Relaxed structures: InGaN2

In InGaN2, one In atom in 8 (site 2 of 3) was replaced by Zn, Ge or Pb. All runs used one cell of 32 atoms, in which the atoms and the lattice relaxed.

InGaN2 (Amm2), relaxed in r2SCAN:
{"group": "Amm2", "cell": {"a": 3.342, "b": 13.466, "c": 9.483}, "sites": [["Ga", "4d", 0, 0.132, 0.1267], ["Ga", "4e", 0.5, 0.2463, 0.8734], ["In", "2b", 0.5, 0, 0.3535], ["In", "2b", 0.5, 0, 0.8944], ["In", "4d", 0, 0.1284, 0.6221], ["N", "2a", 0, 0, 0.0371], ["N", "2a", 0, 0, 0.4916], ["N", "4d", 0, 0.2415, 0.9881], ["N", "4e", 0.5, 0.1276, 0.7608], ["N", "4e", 0.5, 0.1404, 0.2407]]}

Zn substituting for In (site 2 of 3) in InGaN2 (Amm2), 1 in 8, relaxed in r2SCAN:
32
Lattice="6.6209 0 0 3.3105 -6.6921 -4.7375 -3.3105 6.6928 -4.7385" pbc="T T T"
N 3.31 -0.004 -9.152
N 0 0.002 -9.14
N 1.653 -1.859 -7.188
N 4.968 -1.859 -7.188
N 1.656 1.877 -7.194
N 4.965 1.877 -7.194
In 1.631 0.014 -6.092
In 4.99 0.014 -6.092
Ga 4.952 -3.405 -5.967
Ga 8.29 -3.405 -5.967
Ga -1.634 3.375 -5.902
Ga 1.634 3.375 -5.902
N 3.31 -3.464 -4.855
N 6.621 -3.46 -4.869
N 3.31 -0.007 -4.803
N 0 3.392 -4.801
N 3.31 3.457 -4.844
N 0 0.085 -4.738
In 3.31 -1.733 -3.575
In 6.621 -1.695 -3.585
Zn 0 1.723 -3.582
In 3.31 1.718 -3.576
Ga 3.31 -4.929 -3.539
Ga 6.621 -4.928 -3.543
Ga 0 4.896 -3.545
Ga 3.31 4.931 -3.541
N 1.656 -1.727 -2.254
N 4.965 -1.727 -2.254
N 1.586 1.715 -2.327
N 5.035 1.715 -2.327
In 1.646 0.022 -1.039
In 4.974 0.022 -1.039

Zn substituting for In (site 2 of 3) in InGaN2 (Amm2), 1 in 8, relaxed in PBEsol:
32
Lattice="6.6118 0 0 3.3059 -6.6814 -4.7325 -3.3059 6.6817 -4.7329" pbc="T T T"
N 0 0.002 -9.139
N 3.306 -0.005 -9.15
N 1.651 -1.852 -7.179
N 4.961 -1.852 -7.179
N 1.654 1.869 -7.184
N 4.958 1.869 -7.184
In 1.628 0.013 -6.081
In 4.984 0.013 -6.081
Ga 4.945 -3.397 -5.959
Ga 8.278 -3.397 -5.959
Ga -1.632 3.365 -5.892
Ga 1.632 3.365 -5.892
N 6.612 -3.453 -4.863
N 3.306 -3.456 -4.848
N 3.306 -0.007 -4.794
N 0 3.38 -4.791
N 3.306 3.449 -4.837
N 0 0.089 -4.726
In 3.306 -1.73 -3.57
In 6.612 -1.692 -3.582
Zn 0 1.722 -3.578
In 3.306 1.715 -3.569
Ga 3.306 -4.924 -3.536
Ga 6.612 -4.922 -3.539
Ga 0 4.891 -3.543
Ga 3.306 4.925 -3.537
N 1.653 -1.725 -2.253
N 4.959 -1.725 -2.253
N 1.579 1.713 -2.329
N 5.033 1.713 -2.329
In 1.644 0.024 -1.045
In 4.967 0.024 -1.045

Ge substituting for In (site 2 of 3) in InGaN2 (Amm2), 1 in 8, relaxed in r2SCAN:
32
Lattice="6.6605 0 0 3.3303 -6.7089 -4.715 -3.3303 6.7051 -4.7096" pbc="T T T"
N 0 0.007 -9.106
N 3.33 -0.01 -9.141
N 1.666 1.87 -7.158
N 4.994 1.87 -7.158
N 1.655 -1.842 -7.144
N 5.006 -1.842 -7.144
In 1.642 0.025 -6.032
In 5.018 0.025 -6.032
Ga 1.693 -3.391 -5.941
Ga 4.967 -3.391 -5.941
Ga 1.673 3.356 -5.873
Ga 4.988 3.356 -5.873
N 6.661 -3.499 -4.894
N 3.33 -3.485 -4.845
N 3.33 -0.017 -4.766
N 3.33 3.465 -4.803
N 0 3.294 -4.68
N 0 0.188 -4.604
In 3.33 -1.756 -3.555
In 3.33 1.717 -3.567
Ga 6.661 -4.957 -3.537
Ga 3.33 -4.948 -3.527
In 6.661 -1.738 -3.55
Ge 0 1.736 -3.539
Ga 0 4.953 -3.496
Ga 3.33 4.962 -3.523
N 1.508 1.74 -2.402
N 5.152 1.74 -2.402
N 1.676 -1.757 -2.229
N 4.985 -1.757 -2.229
In 1.644 0.011 -1.05
In 5.016 0.011 -1.05

Ge substituting for In (site 2 of 3) in InGaN2 (Amm2), 1 in 8, relaxed in PBEsol:
32
Lattice="6.6539 0 0 3.327 -6.6989 -4.7109 -3.327 6.6951 -4.7056" pbc="T T T"
N 0 0.007 -9.105
N 3.327 -0.009 -9.142
N 1.664 1.864 -7.152
N 4.99 1.864 -7.152
N 1.653 -1.835 -7.138
N 5.001 -1.835 -7.138
In 1.641 0.024 -6.025
In 5.013 0.024 -6.025
Ga 1.69 -3.382 -5.933
Ga 4.964 -3.382 -5.933
Ga 1.67 3.348 -5.866
Ga 4.984 3.348 -5.866
N 6.654 -3.488 -4.886
N 3.327 -3.477 -4.839
N 3.327 -0.017 -4.761
N 3.327 3.459 -4.798
N 0 3.291 -4.678
N 0 0.179 -4.603
In 3.327 -1.752 -3.552
In 3.327 1.715 -3.564
Ga 6.654 -4.951 -3.534
Ga 3.327 -4.942 -3.525
In 6.654 -1.736 -3.545
Ge 0 1.732 -3.535
Ga 0 4.949 -3.495
Ga 3.327 4.956 -3.52
N 1.512 1.737 -2.395
N 5.142 1.737 -2.395
N 1.674 -1.755 -2.229
N 4.979 -1.755 -2.229
In 1.642 0.01 -1.053
In 5.012 0.01 -1.053

Pb substituting for In (site 2 of 3) in InGaN2 (Amm2), 1 in 8, relaxed in r2SCAN:
32
Lattice="6.7125 0 0 3.3562 -6.7679 -4.7633 -3.3562 6.7698 -4.766" pbc="T T T"
N 6.712 -0.001 -9.166
N 3.356 0.003 -9.149
N 1.681 -1.914 -7.239
N 5.032 -1.914 -7.239
N 1.678 1.905 -7.239
N 5.035 1.905 -7.239
In 1.694 -0.003 -6.186
In 5.019 -0.003 -6.186
Ga -1.692 3.446 -5.996
Ga 1.692 3.446 -5.996
Ga 5.042 -3.418 -5.949
Ga 8.383 -3.418 -5.949
N 3.356 -3.495 -4.874
N 6.712 -3.498 -4.866
N 6.712 -0.067 -4.899
N 3.356 0.004 -4.852
N 3.356 3.505 -4.886
N 0 3.568 -4.928
Ga 3.356 -4.978 -3.557
Ga 6.712 -4.977 -3.557
In 6.712 -1.752 -3.593
In 3.356 -1.728 -3.602
Pb 0 1.729 -3.603
In 3.356 1.741 -3.621
Ga 3.356 4.977 -3.555
Ga 0 4.992 -3.549
N 1.678 -1.716 -2.285
N 5.035 -1.716 -2.285
N 1.733 1.723 -2.232
N 4.979 1.723 -2.232
In 1.686 -0.021 -0.98
In 5.027 -0.021 -0.98

Pb substituting for In (site 2 of 3) in InGaN2 (Amm2), 1 in 8, relaxed in PBEsol:
32
Lattice="6.7057 0 0 3.3528 -6.7562 -4.7572 -3.3528 6.758 -4.7597" pbc="T T T"
N 6.706 -0.001 -9.163
N 3.353 0.003 -9.149
N 1.678 -1.904 -7.229
N 5.027 -1.904 -7.229
N 1.676 1.897 -7.23
N 5.029 1.897 -7.23
In 1.692 -0.002 -6.172
In 5.014 -0.002 -6.172
Ga -1.691 3.434 -5.985
Ga 1.691 3.434 -5.985
Ga 5.036 -3.406 -5.94
Ga 8.376 -3.406 -5.94
N 3.353 -3.487 -4.868
N 6.706 -3.49 -4.86
N 6.706 -0.061 -4.884
N 3.353 3.497 -4.878
N 0 3.552 -4.916
N 3.353 0.003 -4.843
Ga 3.353 -4.972 -3.554
Ga 6.706 -4.972 -3.554
In 3.353 -1.726 -3.596
In 6.706 -1.749 -3.585
Pb 0 1.727 -3.595
In 3.353 1.738 -3.617
Ga 3.353 4.972 -3.551
Ga 0 4.987 -3.544
N 1.677 -1.716 -2.282
N 5.029 -1.716 -2.282
N 1.729 1.722 -2.233
N 4.976 1.722 -2.233
In 1.683 -0.021 -0.985
In 5.022 -0.021 -0.985
